MgReSbBi (I4/mmm)

MgReSbBi was modelled from CaReSbBi (I4/mmm; itself made from BaMnSb2 by substitution) by replacing Ca by Li, then replacing Li by Mg.

Structure relaxed by PBEsol in the program VASP. Also run on that structure: r2SCAN (VASP). Relaxed separately: the machine-learned potential MACE-MPA-0.

Computing times, on virtual CPUs of a shared server
Method | k-points | One run
PBEsol (VASP) | 8×8×8 | 2.4 min on 2 CPUs
r2SCAN (VASP) | 8×8×8 | 6.6 min on 2 CPUs
MACE-MPA-0 | n/a | under 1 s on 1 CPU
One run is the wall time to compute the 8-atom cell from scratch, at fixed geometry with those k-points, plus any analysis of its bands, orbitals and charges, which differs between methods.

A machine-learned potential finds that this structure, once disturbed, distorts and gains at least 149 meV per atom. The density of states is a broadened average over interpolated bands, and can be 20% or more from the value at the Fermi level itself. In a related crystal, the density of states at E_F still moved on a denser k-mesh.

The crystal is tetragonal (I4/mmm). Its primitive cell in JSON:
{"lattice_angstrom": [[0.0, -4.2961, 0.0], [-4.2961, 0.0, 0.0], [2.148, -2.148, -9.6163]], "species": ["Mg", "Mg", "Sb", "Sb", "Re", "Re", "Bi", "Bi"], "fractional": [[0.856, 0.144, 0.2879], [0.144, 0.856, 0.7121], [0.0, 0.5, 0.0], [0.5, 0.0, 0.0], [0.25, 0.25, 0.5], [0.75, 0.75, 0.5], [0.6553, 0.3447, 0.6894], [0.3447, 0.6553, 0.3106]]}

Formation energy (eV/atom): PBEsol gives 0.380, MACE-MPA-0 gives 0.370
Volume per atom (Å³): PBEsol gives 22.19, MACE-MPA-0 gives 22.76
Density of states at E_F (states/eV per atom): PBEsol gives 0.78, r2SCAN gives 0.71

It has no band gap in PBEsol, and the states at the Fermi level are mainly Re d.

At 0 K, MACE-MPA-0 finds it unstable, with imaginary vibration at the zone centre (down to 95i cm⁻¹). In PBEsol it is unstable against its elements.